Crystal record: Hf2SiGeO8 (C222)

This crystal was built from SnGeO4 (I-4m2; itself made from SnO2 by substitution) by replacing Sn by Hf, then replacing 50% of the Ge by Si in an ordered pattern.

How was it computed?
PBE: plane-wave DFT (VASP), gave the structure
PBE0@PBE: hybrid DFT (GPAW), at the PBE geometry
SevenNet-l3i5: machine-learned potential, relaxed for itself

Computing times, on virtual CPUs of a shared server
Method | k-points | One run
PBE (VASP) | 5×5×5 | not given
PBE0@PBE (GPAW) | 3×3×3 | 3.1 min on 4 CPUs
SevenNet-l3i5 | n/a | 1 s on 1 CPU
One run is the wall time to compute the 12-atom cell from scratch, at fixed geometry with those k-points, plus any analysis of its bands, orbitals and charges, which differs between methods.

What does the calculation predict?
Property | Method and value
Band gap (eV) | PBE gives 3.27, PBE0@PBE gives 5.71
Formation energy (eV/atom) | PBE gives −2.715, SevenNet-l3i5 gives −2.678
Volume per atom (Å³) | PBE gives 12.04, SevenNet-l3i5 gives 12.04
Bulk modulus (GPa) | SevenNet-l3i5 gives 191
Harmonic-mean electron mass (m_e) | PBE gives 0.592

In PBE the gap is direct in this ordered cell; the valence edge is mainly O p; the conduction edge is mainly Ge s, O p and O s.

What is known of its stability?
At 0 K, SevenNet-l3i5 finds no imaginary vibration in a supercell of 48 atoms. Its PBE energy of mixing from HfGeO4 and HfSiO4 in the I-4m2 structure is +3 meV/atom.

Where are the atoms?
{"space_group": "C222 (No. 21)", "abc_angstrom": [5.377, 9.989, 5.381], "angles": [90, 90, 90], "sites": [["O", "4h", 0, 0.3121, 0.5], ["O", "4g", 0, 0.1786, 0], ["O", "8l", 0.2561, 0.534, 0.2424], ["Si", "2a", 0, 0, 0], ["Ge", "2c", 0, 0.5, 0.5], ["Hf", "4k", 0.25, 0.75, 0.2458]]}

Hf has 6 O at 2.02 to 2.16 Å; Si has 6 O at 1.78 to 1.88 Å; Ge has 6 O at 1.88 to 1.98 Å.